Relaxed structures: Ca6TaO8

In Ca6TaO8, one O atom in 16 (6-fold site) was replaced by N, F or P. All runs used one cell of 30 atoms, in which the atoms and the lattice relaxed.

Ca6TaO8 (I4/mmm), relaxed in r2SCAN:
{"group": "I4/mmm", "cell": {"a": 6.706, "c": 9.482}, "sites": [["Ca", "4c", 0, 0.5, 0], ["Ca", "8f", 0.25, 0.25, 0.25], ["O", "4d", 0, 0.5, 0.25], ["O", "4e", 0, 0, 0.2162], ["O", "8h", 0.2162, 0.2162, 0], ["Ta", "2a", 0, 0, 0]]}

Ca6TaO8 (I4/mmm), relaxed in PBEsol:
{"group": "I4/mmm", "cell": {"a": 6.666, "c": 9.427}, "sites": [["Ca", "4c", 0, 0.5, 0], ["Ca", "8f", 0.25, 0.25, 0.25], ["O", "4d", 0, 0.5, 0.25], ["O", "4e", 0, 0, 0.2169], ["O", "8h", 0.2169, 0.2169, 0], ["Ta", "2a", 0, 0, 0]]}

Ca6TaO8 (I4/mmm), relaxed in HSE06:
{"group": "I4/mmm", "cell": {"a": 6.711, "c": 9.489}, "sites": [["Ca", "4c", 0, 0.5, 0], ["Ca", "8f", 0.25, 0.25, 0.25], ["O", "4d", 0, 0.5, 0.25], ["O", "4e", 0, 0, 0.2155], ["O", "8h", 0.2156, 0.2156, 0], ["Ta", "2a", 0, 0, 0]]}

Ca6TaO8 (I4/mmm), relaxed in HISS:
{"group": "I4/mmm", "cell": {"a": 6.697, "c": 9.469}, "sites": [["Ca", "4c", 0, 0.5, 0], ["Ca", "8f", 0.25, 0.25, 0.25], ["O", "4d", 0, 0.5, 0.25], ["O", "4e", 0, 0, 0.2149], ["O", "8h", 0.215, 0.215, 0], ["Ta", "2a", 0, 0, 0]]}

N substituting for O (6-fold site) in Ca6TaO8 (I4/mmm), 1 in 16, relaxed in r2SCAN:
{"group": "P-4m2", "cell": {"a": 6.735, "c": 9.528}, "sites": [["Ca", "2e", 0, 0, 0.2487], ["Ca", "2f", 0.5, 0.5, 0.2463], ["Ca", "4h", 0.2532, 0.2532, 0], ["Ca", "4i", 0.2505, 0.2505, 0.5], ["N", "1b", 0.5, 0.5, 0], ["O", "1a", 0, 0, 0], ["O", "1c", 0.5, 0.5, 0.5], ["O", "1d", 0, 0, 0.5], ["O", "2g", 0, 0.5, 0.0402], ["O", "2g", 0, 0.5, 0.4663], ["O", "8l", 0.2114, 0.2849, 0.2533], ["Ta", "2g", 0, 0.5, 0.2508]]}

N substituting for O (6-fold site) in Ca6TaO8 (I4/mmm), 1 in 16, relaxed in PBEsol:
{"group": "P-4m2", "cell": {"a": 6.695, "c": 9.472}, "sites": [["Ca", "2e", 0, 0, 0.2487], ["Ca", "2f", 0.5, 0.5, 0.2464], ["Ca", "4h", 0.2531, 0.2531, 0], ["Ca", "4i", 0.2505, 0.2505, 0.5], ["N", "1b", 0.5, 0.5, 0], ["O", "1a", 0, 0, 0], ["O", "1c", 0.5, 0.5, 0.5], ["O", "1d", 0, 0, 0.5], ["O", "2g", 0, 0.5, 0.039], ["O", "2g", 0, 0.5, 0.467], ["O", "8l", 0.2123, 0.2841, 0.2532], ["Ta", "2g", 0, 0.5, 0.2507]]}

N substituting for O (6-fold site) in Ca6TaO8 (I4/mmm), 1 in 16, relaxed in HSE06:
{"group": "P-4m2", "cell": {"a": 6.74, "c": 9.535}, "sites": [["Ca", "2e", 0, 0, 0.2487], ["Ca", "2f", 0.5, 0.5, 0.2461], ["Ca", "4h", 0.2534, 0.2534, 0], ["Ca", "4i", 0.2505, 0.2505, 0.5], ["N", "1b", 0.5, 0.5, 0], ["O", "1a", 0, 0, 0], ["O", "1c", 0.5, 0.5, 0.5], ["O", "1d", 0, 0, 0.5], ["O", "2g", 0, 0.5, 0.041], ["O", "2g", 0, 0.5, 0.4657], ["O", "8l", 0.2106, 0.2856, 0.2535], ["Ta", "2g", 0, 0.5, 0.2509]]}

N substituting for O (6-fold site) in Ca6TaO8 (I4/mmm), 1 in 16, relaxed in HISS:
{"group": "P-4m2", "cell": {"a": 6.727, "c": 9.516}, "sites": [["Ca", "2e", 0, 0, 0.2488], ["Ca", "2f", 0.5, 0.5, 0.2462], ["Ca", "4h", 0.2534, 0.2534, 0], ["Ca", "4i", 0.2505, 0.2505, 0.5], ["N", "1b", 0.5, 0.5, 0], ["O", "1a", 0, 0, 0], ["O", "1c", 0.5, 0.5, 0.5], ["O", "1d", 0, 0, 0.5], ["O", "2g", 0, 0.5, 0.0416], ["O", "2g", 0, 0.5, 0.4651], ["O", "8l", 0.21, 0.2861, 0.2536], ["Ta", "2g", 0, 0.5, 0.2509]]}

F substituting for O (6-fold site) in Ca6TaO8 (I4/mmm), 1 in 16, relaxed in r2SCAN:
{"group": "P-4m2", "cell": {"a": 6.704, "c": 9.481}, "sites": [["Ca", "2e", 0, 0, 0.2521], ["Ca", "2f", 0.5, 0.5, 0.2583], ["Ca", "4h", 0.2431, 0.2431, 0], ["Ca", "4i", 0.249, 0.249, 0.5], ["F", "1b", 0.5, 0.5, 0], ["O", "1a", 0, 0, 0], ["O", "1c", 0.5, 0.5, 0.5], ["O", "1d", 0, 0, 0.5], ["O", "2g", 0, 0.5, 0.0295], ["O", "2g", 0, 0.5, 0.466], ["O", "8l", 0.2202, 0.2838, 0.2478], ["Ta", "2g", 0, 0.5, 0.2487]]}

F substituting for O (6-fold site) in Ca6TaO8 (I4/mmm), 1 in 16, relaxed in PBEsol:
{"group": "P-4m2", "cell": {"a": 6.666, "c": 9.426}, "sites": [["Ca", "2e", 0, 0, 0.2521], ["Ca", "2f", 0.5, 0.5, 0.2584], ["Ca", "4h", 0.2431, 0.2431, 0], ["Ca", "4i", 0.2489, 0.2489, 0.5], ["F", "1b", 0.5, 0.5, 0], ["O", "1a", 0, 0, 0], ["O", "1c", 0.5, 0.5, 0.5], ["O", "1d", 0, 0, 0.5], ["O", "2g", 0, 0.5, 0.029], ["O", "2g", 0, 0.5, 0.4666], ["O", "8l", 0.2206, 0.2831, 0.2479], ["Ta", "2g", 0, 0.5, 0.2489]]}

F substituting for O (6-fold site) in Ca6TaO8 (I4/mmm), 1 in 16, relaxed in HSE06:
{"group": "P-4m2", "cell": {"a": 6.706, "c": 9.502}, "sites": [["Ca", "2e", 0, 0, 0.2524], ["Ca", "2f", 0.5, 0.5, 0.2586], ["Ca", "4h", 0.2426, 0.2426, 0], ["Ca", "4i", 0.2489, 0.2489, 0.5], ["F", "1b", 0.5, 0.5, 0], ["O", "1a", 0, 0, 0], ["O", "1c", 0.5, 0.5, 0.5], ["O", "1d", 0, 0, 0.5], ["O", "2g", 0, 0.5, 0.0277], ["O", "2g", 0, 0.5, 0.4671], ["O", "8l", 0.2209, 0.2864, 0.2478], ["Ta", "2g", 0, 0.5, 0.2482]]}

F substituting for O (6-fold site) in Ca6TaO8 (I4/mmm), 1 in 16, relaxed in HISS:
{"group": "P-4m2", "cell": {"a": 6.686, "c": 9.497}, "sites": [["Ca", "2e", 0, 0, 0.2529], ["Ca", "2f", 0.5, 0.5, 0.259], ["Ca", "4h", 0.2424, 0.2424, 0], ["Ca", "4i", 0.249, 0.249, 0.5], ["F", "1b", 0.5, 0.5, 0], ["O", "1a", 0, 0, 0], ["O", "1c", 0.5, 0.5, 0.5], ["O", "1d", 0, 0, 0.5], ["O", "2g", 0, 0.5, 0.0232], ["O", "2g", 0, 0.5, 0.4705], ["O", "8l", 0.2226, 0.2872, 0.2474], ["Ta", "2g", 0, 0.5, 0.248]]}

P substituting for O (6-fold site) in Ca6TaO8 (I4/mmm), 1 in 16, relaxed in r2SCAN:
{"group": "P-4m2", "cell": {"a": 6.856, "c": 9.714}, "sites": [["Ca", "2e", 0, 0, 0.2571], ["Ca", "2f", 0.5, 0.5, 0.265], ["Ca", "4h", 0.2375, 0.2375, 0], ["Ca", "4i", 0.2484, 0.2484, 0.5], ["O", "1a", 0, 0, 0], ["O", "1c", 0.5, 0.5, 0.5], ["O", "1d", 0, 0, 0.5], ["O", "2g", 0, 0.5, 0.0473], ["O", "2g", 0, 0.5, 0.4668], ["O", "8l", 0.2054, 0.2853, 0.2587], ["P", "1b", 0.5, 0.5, 0], ["Ta", "2g", 0, 0.5, 0.2527]]}

P substituting for O (6-fold site) in Ca6TaO8 (I4/mmm), 1 in 16, relaxed in PBEsol:
{"group": "P-4m2", "cell": {"a": 6.813, "c": 9.651}, "sites": [["Ca", "2e", 0, 0, 0.2569], ["Ca", "2f", 0.5, 0.5, 0.2648], ["Ca", "4h", 0.2376, 0.2376, 0], ["Ca", "4i", 0.2484, 0.2484, 0.5], ["O", "1a", 0, 0, 0], ["O", "1c", 0.5, 0.5, 0.5], ["O", "1d", 0, 0, 0.5], ["O", "2g", 0, 0.5, 0.0458], ["O", "2g", 0, 0.5, 0.4673], ["O", "8l", 0.2065, 0.2844, 0.2584], ["P", "1b", 0.5, 0.5, 0], ["Ta", "2g", 0, 0.5, 0.2525]]}

P substituting for O (6-fold site) in Ca6TaO8 (I4/mmm), 1 in 16, relaxed in HSE06:
{"group": "P-4m2", "cell": {"a": 6.864, "c": 9.727}, "sites": [["Ca", "2e", 0, 0, 0.2577], ["Ca", "2f", 0.5, 0.5, 0.265], ["Ca", "4h", 0.2377, 0.2377, 0], ["Ca", "4i", 0.2484, 0.2484, 0.5], ["O", "1a", 0, 0, 0], ["O", "1c", 0.5, 0.5, 0.5], ["O", "1d", 0, 0, 0.5], ["O", "2g", 0, 0.5, 0.0486], ["O", "2g", 0, 0.5, 0.4662], ["O", "8l", 0.2044, 0.286, 0.2593], ["P", "1b", 0.5, 0.5, 0], ["Ta", "2g", 0, 0.5, 0.253]]}

P substituting for O (6-fold site) in Ca6TaO8 (I4/mmm), 1 in 16, relaxed in HISS:
{"group": "P-4m2", "cell": {"a": 6.851, "c": 9.711}, "sites": [["Ca", "2e", 0, 0, 0.2576], ["Ca", "2f", 0.5, 0.5, 0.265], ["Ca", "4h", 0.2376, 0.2376, 0], ["Ca", "4i", 0.2484, 0.2484, 0.5], ["O", "1a", 0, 0, 0], ["O", "1c", 0.5, 0.5, 0.5], ["O", "1d", 0, 0, 0.5], ["O", "2g", 0, 0.5, 0.0494], ["O", "2g", 0, 0.5, 0.4656], ["O", "8l", 0.2037, 0.2868, 0.2594], ["P", "1b", 0.5, 0.5, 0], ["Ta", "2g", 0, 0.5, 0.2531]]}
